Relaxed structures: CoNiSi4

The amount of Al in CoNiSi4 was varied, by putting it in place of one Si atom (next to 4 Ni) in cells of 36 and 12 atoms. In each cell the atoms and the lattice relaxed.

Al substituting for Si (next to 4 Ni) in CoNiSi4 (R-3m), 4.17% Al, relaxed in PBE (VASP):
36
Lattice="-0.0012 6.5923 0.0059 5.7072 3.2951 0.0119 -1.9219 -1.1096 -12.5058" pbc="T T T"
Si -0.015 -0.009 -11.716
Si 1.883 3.278 -11.711
Si 3.779 6.584 -11.705
Ni 1.884 1.088 -10.884
Ni -0.019 4.383 -10.948
Ni 3.785 4.384 -10.942
Si -0.024 2.192 -10.094
Si 3.796 2.192 -10.089
Si 1.885 5.475 -10.088
Si 1.891 1.092 -8.514
Si -0.012 4.388 -8.536
Si 3.793 4.387 -8.53
Co -0.018 2.194 -7.819
Co 3.798 2.193 -7.816
Co 1.89 5.48 -7.813
Si -0.011 -0.006 -7.005
Si 1.891 3.286 -6.998
Si 3.79 6.587 -6.992
Si -0.009 2.194 -5.491
Si 3.799 2.193 -5.488
Si 1.895 5.488 -5.485
Co -0.01 -0.006 -4.683
Co 1.9 3.288 -4.676
Co 3.796 6.593 -4.67
Si 1.888 1.09 -3.957
Si -0.001 4.387 -3.959
Si 3.798 4.398 -3.953
Si -0.029 -0.017 -2.405
Si 1.926 3.278 -2.398
Si 3.8 6.621 -2.392
Ni 1.855 1.071 -1.567
Ni 0.044 4.368 -1.569
Ni 3.804 4.446 -1.563
Si -0.001 2.197 -0.794
Al 3.804 2.196 -0.781
Si 1.901 5.492 -0.788

Al substituting for Si (next to 4 Ni) in CoNiSi4 (R-3m), 12.5% Al, relaxed in PBE (VASP):
12
Lattice="1.9097 3.3077 0 -1.9097 3.3077 0 0 -2.2051 12.5372" pbc="T T T"
Si 0 4.41 0.781
Ni 0 2.205 1.631
Si 0 0 2.422
Si 0 2.205 4.002
Co 0 0 4.709
Si 0 4.41 5.503
Si 0 0 7.035
Co 0 4.41 7.818
Si 0 2.205 8.556
Si 0 4.41 10.118
Ni 0 2.205 10.899
Al 0 0 11.75
